Relaxed structures: TiMo3S8

One point defect at a time was put into TiMo3S8: Mo vacancy (site 1 of 2); Mo vacancy (site 2 of 2); S interstitial. The perfect cell has 36 atoms. Its lattice was held, and the atoms relaxed.

A neutral Mo vacancy (site 1 of 2) in TiMo3S8 (P-6m2), 36-atom cell, relaxed in PBE+D3(BJ) (VASP):
{"group": "P31m", "cell": {"a": 5.509, "c": 23.913}, "sites": [["Mo", "1a", 0, 0, 0.751], ["Mo", "2b", "1/3", "2/3", 0.2477], ["Mo", "2b", "1/3", "2/3", 0.7509], ["Mo", "3c", 0, 0.6664, 0.4988], ["S", "1a", 0, 0, 0.0656], ["S", "1a", 0, 0, 0.4338], ["S", "1a", 0, 0, 0.5637], ["S", "1a", 0, 0, 0.9372], ["S", "2b", "1/3", "2/3", 0.0658], ["S", "2b", "1/3", "2/3", 0.4338], ["S", "2b", "1/3", "2/3", 0.5638], ["S", "2b", "1/3", "2/3", 0.9372], ["S", "3c", 0, 0.6483, 0.3136], ["S", "3c", 0, 0.6575, 0.1844], ["S", "3c", 0, 0.6666, 0.8159], ["S", "3c", 0, 0.6667, 0.686], ["Ti", "3c", 0, 0.6667, 0.0015]]}

A neutral Mo vacancy (site 2 of 2) in TiMo3S8 (P-6m2), 36-atom cell, relaxed in PBE+D3(BJ) (VASP):
{"group": "P-62m", "cell": {"a": 5.509, "c": 23.913}, "sites": [["Mo", "2d", "1/3", "2/3", 0.5], ["Mo", "6i", 0, 0.3336, 0.2508], ["S", "2e", 0, 0, 0.1859], ["S", "2e", 0, 0, 0.3157], ["S", "4h", "1/3", "2/3", 0.1858], ["S", "4h", "1/3", "2/3", 0.3158], ["S", "6i", 0, 0.3333, 0.0643], ["S", "6i", 0, 0.3464, 0.4354], ["Ti", "1a", 0, 0, 0], ["Ti", "2c", "1/3", "2/3", 0]]}

A neutral S interstitial in TiMo3S8 (P-6m2), 36-atom cell, relaxed in PBE+D3(BJ) (VASP):
37
Lattice="4.7712 -2.7547 0 -4.7712 -2.7547 0 0 0 -23.913" pbc="T T T"
Ti 0.009 -5.074 -23.828
Ti -1.581 -2.319 -23.828
Ti 1.6 -2.319 -23.828
S -3.172 -3.237 -22.307
S 0.009 -3.238 -22.307
S 3.19 -3.238 -22.307
S 0.009 -5.075 -19.713
S -1.581 -2.32 -19.713
S 1.6 -2.32 -19.713
Mo -3.172 -3.238 -18.172
Mo 0.009 -3.238 -18.172
Mo 3.19 -3.238 -18.172
S 0.01 -5.075 -16.632
S -1.581 -2.32 -16.632
S 1.6 -2.32 -16.632
S -3.172 -3.243 -14.018
S 0.005 -3.236 -14.018
S 3.194 -3.236 -14.018
Mo 0.015 -5.072 -12.481
Mo -1.587 -2.317 -12.481
Mo 1.6 -2.327 -12.481
S -3.172 -3.266 -10.933
S -0.015 -3.225 -10.933
S 3.214 -3.225 -10.933
S 1.6 -4.154 -8.715
S -1.581 -4.154 -6.979
S 0.009 -1.4 -6.979
S 1.6 -4.154 -6.803
Mo -0.055 -5.109 -5.38
Mo -1.517 -2.355 -5.38
Mo 1.6 -2.244 -5.38
S 1.6 -4.154 -3.903
S -1.581 -4.154 -3.823
S 0.009 -1.4 -3.823
S -3.172 -3.234 -1.429
S 0.012 -3.239 -1.429
S 3.187 -3.239 -1.429
